Relaxed structures: PbCd3Se3Te

Biaxial strain was applied to PbCd3Se3Te in the (010) plane. Positive strain is tensile. Indices refer to the conventional cell of the ordered crystal (Pmm2). The atoms and the rest of the lattice relaxed, so that the only stress is the imposed one.

PbCd3Se3Te (Pmm2), relaxed in optPBE-vdW (VASP):
{"group": "Pmm2", "cell": {"a": 4.544, "b": 9.28, "c": 6.513}, "sites": [["Cd", "1d", 0.5, 0.5, 0.4685], ["Cd", "2g", 0, 0.2556, 0.0068], ["Pb", "1c", 0.5, 0, 0.5106], ["Se", "1a", 0, 0, 0.8001], ["Se", "2h", 0.5, 0.2608, 0.2356], ["Te", "1b", 0, 0.5, 0.736]]}

PbCd3Se3Te (Pmm2), relaxed in r2SCAN+rVV10 (our DFT code):
{"group": "Pmm2", "cell": {"a": 4.449, "b": 9.107, "c": 6.406}, "sites": [["Cd", "1d", 0.5, 0.5, 0.4673], ["Cd", "2g", 0, 0.256, 0.0069], ["Pb", "1c", 0.5, 0, 0.5109], ["Se", "1a", 0, 0, 0.8039], ["Se", "2h", 0.5, 0.2618, 0.2343], ["Te", "1b", 0, 0.5, 0.7354]]}

PbCd3Se3Te (Pmm2), -3% biaxial strain in the (010) plane, relaxed in r2SCAN (our DFT code):
{"group": "Pmm2", "cell": {"a": 4.344, "b": 9.513, "c": 6.247}, "sites": [["Cd", "1d", 0.5, 0.5, 0.4585], ["Cd", "2g", 0, 0.2561, 0.0008], ["Pb", "1c", 0.5, 0, 0.5034], ["Se", "1a", 0, 0, 0.8103], ["Se", "2h", 0.5, 0.2632, 0.2422], ["Te", "1b", 0, 0.5, 0.7419]]}

PbCd3Se3Te (Pmm2), -3% biaxial strain in the (010) plane, relaxed in PBEsol (our DFT code):
{"group": "Pmm2", "cell": {"a": 4.308, "b": 9.429, "c": 6.184}, "sites": [["Cd", "1d", 0.5, 0.5, 0.4585], ["Cd", "2g", 0, 0.2561, 0.0004], ["Pb", "1c", 0.5, 0, 0.5032], ["Se", "1a", 0, 0, 0.8112], ["Se", "2h", 0.5, 0.2629, 0.2423], ["Te", "1b", 0, 0.5, 0.7418]]}

PbCd3Se3Te (Pmm2), -3% biaxial strain in the (010) plane, relaxed in optPBE-vdW (VASP):
{"group": "Pmm2", "cell": {"a": 4.408, "b": 9.644, "c": 6.318}, "sites": [["Cd", "1d", 0.5, 0.5, 0.4586], ["Cd", "2g", 0, 0.2562, 0.0005], ["Pb", "1c", 0.5, 0, 0.5035], ["Se", "1a", 0, 0, 0.8083], ["Se", "2h", 0.5, 0.2619, 0.2435], ["Te", "1b", 0, 0.5, 0.7415]]}

PbCd3Se3Te (Pmm2), -3% biaxial strain in the (010) plane, relaxed in r2SCAN+rVV10 (our DFT code):
{"group": "Pmm2", "cell": {"a": 4.316, "b": 9.479, "c": 6.214}, "sites": [["Cd", "1d", 0.5, 0.5, 0.4573], ["Cd", "2g", 0, 0.2562, 0], ["Pb", "1c", 0.5, 0, 0.5028], ["Se", "1a", 0, 0, 0.8118], ["Se", "2h", 0.5, 0.263, 0.2429], ["Te", "1b", 0, 0.5, 0.7421]]}

PbCd3Se3Te (Pmm2), -1.5% biaxial strain in the (010) plane, relaxed in r2SCAN (our DFT code):
{"group": "Pmm2", "cell": {"a": 4.412, "b": 9.33, "c": 6.344}, "sites": [["Cd", "1d", 0.5, 0.5, 0.4633], ["Cd", "2g", 0, 0.2559, 0.0041], ["Pb", "1c", 0.5, 0, 0.5076], ["Se", "1a", 0, 0, 0.8066], ["Se", "2h", 0.5, 0.2626, 0.2378], ["Te", "1b", 0, 0.5, 0.7385]]}

PbCd3Se3Te (Pmm2), -1.5% biaxial strain in the (010) plane, relaxed in PBEsol (our DFT code):
{"group": "Pmm2", "cell": {"a": 4.375, "b": 9.249, "c": 6.279}, "sites": [["Cd", "1d", 0.5, 0.5, 0.4639], ["Cd", "2g", 0, 0.256, 0.0037], ["Pb", "1c", 0.5, 0, 0.507], ["Se", "1a", 0, 0, 0.8069], ["Se", "2h", 0.5, 0.2625, 0.2379], ["Te", "1b", 0, 0.5, 0.7388]]}

PbCd3Se3Te (Pmm2), -1.5% biaxial strain in the (010) plane, relaxed in optPBE-vdW (VASP):
{"group": "Pmm2", "cell": {"a": 4.476, "b": 9.458, "c": 6.415}, "sites": [["Cd", "1d", 0.5, 0.5, 0.464], ["Cd", "2g", 0, 0.2559, 0.0038], ["Pb", "1c", 0.5, 0, 0.5072], ["Se", "1a", 0, 0, 0.8041], ["Se", "2h", 0.5, 0.2614, 0.2392], ["Te", "1b", 0, 0.5, 0.7387]]}

PbCd3Se3Te (Pmm2), -1.5% biaxial strain in the (010) plane, relaxed in r2SCAN+rVV10 (our DFT code):
{"group": "Pmm2", "cell": {"a": 4.383, "b": 9.29, "c": 6.31}, "sites": [["Cd", "1d", 0.5, 0.5, 0.4626], ["Cd", "2g", 0, 0.2562, 0.0036], ["Pb", "1c", 0.5, 0, 0.5072], ["Se", "1a", 0, 0, 0.8079], ["Se", "2h", 0.5, 0.2624, 0.2383], ["Te", "1b", 0, 0.5, 0.7386]]}

PbCd3Se3Te (Pmm2), +1.5% biaxial strain in the (010) plane, relaxed in r2SCAN (our DFT code):
{"group": "Pmm2", "cell": {"a": 4.546, "b": 8.988, "c": 6.537}, "sites": [["Cd", "1d", 0.5, 0.5, 0.4714], ["Cd", "2g", 0, 0.2554, 0.0099], ["Pb", "1c", 0.5, 0, 0.5139], ["Se", "1a", 0, 0, 0.7992], ["Se", "2h", 0.5, 0.2612, 0.2313], ["Te", "1b", 0, 0.5, 0.733]]}

PbCd3Se3Te (Pmm2), +1.5% biaxial strain in the (010) plane, relaxed in PBEsol (our DFT code):
{"group": "Pmm2", "cell": {"a": 4.508, "b": 8.912, "c": 6.471}, "sites": [["Cd", "1d", 0.5, 0.5, 0.4721], ["Cd", "2g", 0, 0.2557, 0.0097], ["Pb", "1c", 0.5, 0, 0.5135], ["Se", "1a", 0, 0, 0.7993], ["Se", "2h", 0.5, 0.2613, 0.2313], ["Te", "1b", 0, 0.5, 0.7331]]}

PbCd3Se3Te (Pmm2), +1.5% biaxial strain in the (010) plane, relaxed in optPBE-vdW (VASP):
{"group": "Pmm2", "cell": {"a": 4.613, "b": 9.114, "c": 6.611}, "sites": [["Cd", "1d", 0.5, 0.5, 0.4724], ["Cd", "2g", 0, 0.2551, 0.0094], ["Pb", "1c", 0.5, 0, 0.5133], ["Se", "1a", 0, 0, 0.7963], ["Se", "2h", 0.5, 0.2601, 0.2327], ["Te", "1b", 0, 0.5, 0.7337]]}

PbCd3Se3Te (Pmm2), +1.5% biaxial strain in the (010) plane, relaxed in r2SCAN+rVV10 (our DFT code):
{"group": "Pmm2", "cell": {"a": 4.516, "b": 8.933, "c": 6.502}, "sites": [["Cd", "1d", 0.5, 0.5, 0.4712], ["Cd", "2g", 0, 0.2558, 0.01], ["Pb", "1c", 0.5, 0, 0.5141], ["Se", "1a", 0, 0, 0.8], ["Se", "2h", 0.5, 0.2611, 0.2311], ["Te", "1b", 0, 0.5, 0.7326]]}

PbCd3Se3Te (Pmm2), +3% biaxial strain in the (010) plane, relaxed in r2SCAN (our DFT code):
{"group": "Pmm2", "cell": {"a": 4.613, "b": 8.837, "c": 6.634}, "sites": [["Cd", "1d", 0.5, 0.5, 0.4744], ["Cd", "2g", 0, 0.255, 0.0122], ["Pb", "1c", 0.5, 0, 0.5164], ["Se", "1a", 0, 0, 0.796], ["Se", "2h", 0.5, 0.2604, 0.2291], ["Te", "1b", 0, 0.5, 0.7308]]}

PbCd3Se3Te (Pmm2), +3% biaxial strain in the (010) plane, relaxed in PBEsol (our DFT code):
{"group": "Pmm2", "cell": {"a": 4.575, "b": 8.76, "c": 6.566}, "sites": [["Cd", "1d", 0.5, 0.5, 0.4753], ["Cd", "2g", 0, 0.2554, 0.012], ["Pb", "1c", 0.5, 0, 0.5159], ["Se", "1a", 0, 0, 0.7959], ["Se", "2h", 0.5, 0.2606, 0.229], ["Te", "1b", 0, 0.5, 0.7309]]}

PbCd3Se3Te (Pmm2), +3% biaxial strain in the (010) plane, relaxed in optPBE-vdW (VASP):
{"group": "Pmm2", "cell": {"a": 4.681, "b": 8.962, "c": 6.708}, "sites": [["Cd", "1d", 0.5, 0.5, 0.4755], ["Cd", "2g", 0, 0.2546, 0.0117], ["Pb", "1c", 0.5, 0, 0.5156], ["Se", "1a", 0, 0, 0.7929], ["Se", "2h", 0.5, 0.2594, 0.2305], ["Te", "1b", 0, 0.5, 0.7317]]}

PbCd3Se3Te (Pmm2), +3% biaxial strain in the (010) plane, relaxed in r2SCAN+rVV10 (our DFT code):
{"group": "Pmm2", "cell": {"a": 4.583, "b": 8.773, "c": 6.598}, "sites": [["Cd", "1d", 0.5, 0.5, 0.4744], ["Cd", "2g", 0, 0.2556, 0.0126], ["Pb", "1c", 0.5, 0, 0.5167], ["Se", "1a", 0, 0, 0.7965], ["Se", "2h", 0.5, 0.2602, 0.2286], ["Te", "1b", 0, 0.5, 0.73]]}

PbCd3Se3Te (Pmm2), +3% biaxial strain in the (010) plane, other dimensions held, relaxed in r2SCAN (our DFT code):
{"group": "Pmm2", "cell": {"a": 4.613, "b": 9.153, "c": 6.634}, "sites": [["Cd", "1d", 0.5, 0.5, 0.4707], ["Cd", "2g", 0, 0.2549, 0.0094], ["Pb", "1c", 0.5, 0, 0.5139], ["Se", "1a", 0, 0, 0.7984], ["Se", "2h", 0.5, 0.2616, 0.2321], ["Te", "1b", 0, 0.5, 0.7339]]}

PbCd3Se3Te (Pmm2), +3% biaxial strain in the (010) plane, other dimensions held, relaxed in PBEsol (our DFT code):
{"group": "Pmm2", "cell": {"a": 4.575, "b": 9.076, "c": 6.566}, "sites": [["Cd", "1d", 0.5, 0.5, 0.4716], ["Cd", "2g", 0, 0.2551, 0.0091], ["Pb", "1c", 0.5, 0, 0.5133], ["Se", "1a", 0, 0, 0.7983], ["Se", "2h", 0.5, 0.2617, 0.2322], ["Te", "1b", 0, 0.5, 0.7342]]}

PbCd3Se3Te (Pmm2), +3% biaxial strain in the (010) plane, other dimensions held, relaxed in optPBE-vdW (VASP):
{"group": "Pmm2", "cell": {"a": 4.681, "b": 9.281, "c": 6.708}, "sites": [["Cd", "1d", 0.5, 0.5, 0.4717], ["Cd", "2g", 0, 0.2545, 0.0089], ["Pb", "1c", 0.5, 0, 0.5132], ["Se", "1a", 0, 0, 0.7953], ["Se", "2h", 0.5, 0.2604, 0.2337], ["Te", "1b", 0, 0.5, 0.7346]]}

PbCd3Se3Te (Pmm2), +3% biaxial strain in the (010) plane, other dimensions held, relaxed in r2SCAN+rVV10 (our DFT code):
{"group": "Pmm2", "cell": {"a": 4.583, "b": 9.106, "c": 6.598}, "sites": [["Cd", "1d", 0.5, 0.5, 0.4706], ["Cd", "2g", 0, 0.2552, 0.0094], ["Pb", "1c", 0.5, 0, 0.5138], ["Se", "1a", 0, 0, 0.7992], ["Se", "2h", 0.5, 0.2616, 0.232], ["Te", "1b", 0, 0.5, 0.7337]]}
